Computed properties of LaScWO6 (P312)

This crystal was modelled from LaAlWO6 (P312) by replacing Al by Sc.

How was it computed?
HSE06: hybrid DFT (VASP), gave the structure
r2SCAN: meta-GGA DFT (VASP), relaxed for itself
PET-OMat-S: machine-learned potential, relaxed for itself

Computing times, on virtual CPUs of a shared Intel Xeon server
Method | k-points | One run
HSE06 (VASP) | 3×3×3 | 6.4 min on 16 CPUs
r2SCAN (VASP) | 6×6×5 | 6.3 min on 1 CPU
revTPSS (VASP) | 6×6×5 | 35 min on 1 CPU
DD-RSH-CAM (VASP) | 4×4×3 | 14 min on 16 CPUs
G0W0@r2SCAN (VASP) | 3×3×3 | 23 min on 16 CPUs
evGW@r2SCAN (VASP) | 3×3×3 | 36 min on 16 CPUs
G0W0+BSE (VASP) | 5×5×5 | 14 min on 16 CPUs
PET-OMat-S | n/a | under 1 s on 1 CPU
One run is the wall time to compute the 9-atom cell from scratch, at fixed geometry with those k-points, plus any analysis of its bands, orbitals and charges, which differs between methods. One run of DD-RSH-CAM (VASP) leaves out the run for its permittivity. Semilocal runs correct the energies, forces and stresses of HSE06 (VASP) for a coarse k-mesh, and a single run's time leaves them out. The time of a method with +BSE in its name includes its semilocal bands and screening, but not the run whose gap it borrows.

Spin-orbit coupling is left out of the properties listed below, though the crystal holds W. The HSE06 k-mesh is coarse, which can put its gap about 0.05 eV off.

What does the calculation predict?
Method | Band gap (eV) | Formation energy (eV/atom) | Volume per atom (Å³) | Bulk modulus (GPa)
HSE06 | 4.89 | −3.109 | 13.89 | n/a
r2SCAN | 3.78 | −3.263 | 13.95 | n/a
PET-OMat-S | n/a | n/a | 14.30 | 128

In HSE06 the gap is nearly direct; the conduction edge is mainly W d. evGW@r2SCAN tends to overestimate gaps. The self-consistent evGW@r2SCAN in the program VASP gives a band gap of 5.87 eV.

What is known of its stability?
At 0 K, PET-OMat-S finds no imaginary vibration in a supercell of 72 atoms.

Where are the atoms?
The crystal is trigonal (P312). Its primitive cell in JSON:
{"lattice_angstrom": [[5.313, 0.0, 0.0], [-2.6565, 4.6012, 0.0], [0.0, 0.0, 5.1119]], "species": ["O", "O", "O", "O", "O", "O", "Sc", "La", "W"], "fractional": [[0.9755, 0.3554, 0.7115], [0.6446, 0.6201, 0.7115], [0.3799, 0.0245, 0.7115], [0.6446, 0.0245, 0.2885], [0.3799, 0.3554, 0.2885], [0.9755, 0.6201, 0.2885], [0.3333, 0.6667, 0.5], [0.0, 0.0, 0.0], [0.6667, 0.3333, 0.5]]}